Relaxed structures: KF

Films of KF with (001) faces were cut to different thicknesses. Each has the bulk's composition, and bare surfaces. The in-plane lattice was held at the bulk's, and all atoms relaxed.

The (001) surface of KF (Fm-3m), 16.0 Å film, relaxed in PBEsol (Quantum ESPRESSO):
12
Lattice="3.7417 0 0 0 3.7417 0 0 0 26.2961" pbc="T T F"
F 0 0 6.537
K 1.871 1.871 6.509
F 1.871 1.871 9.144
K 0 0 9.159
F 0 0 11.821
K 1.871 1.871 11.814
K 0 0 14.482
F 1.871 1.871 14.475
K 1.871 1.871 17.137
F 0 0 17.152
K 0 0 19.787
F 1.871 1.871 19.759

The (001) surface of KF (Fm-3m), 21.3 Å film, relaxed in PBEsol (Quantum ESPRESSO):
16
Lattice="3.7417 0 0 0 3.7417 0 0 0 31.6146" pbc="T T F"
K 1.871 1.871 6.526
F 0 0 6.552
K 0 0 9.172
F 1.871 1.871 9.158
F 0 0 11.828
K 1.871 1.871 11.823
K 0 0 14.481
F 1.871 1.871 14.479
F 0 0 17.136
K 1.871 1.871 17.133
K 0 0 19.792
F 1.871 1.871 19.786
K 1.871 1.871 22.443
F 0 0 22.457
K 0 0 25.089
F 1.871 1.871 25.063
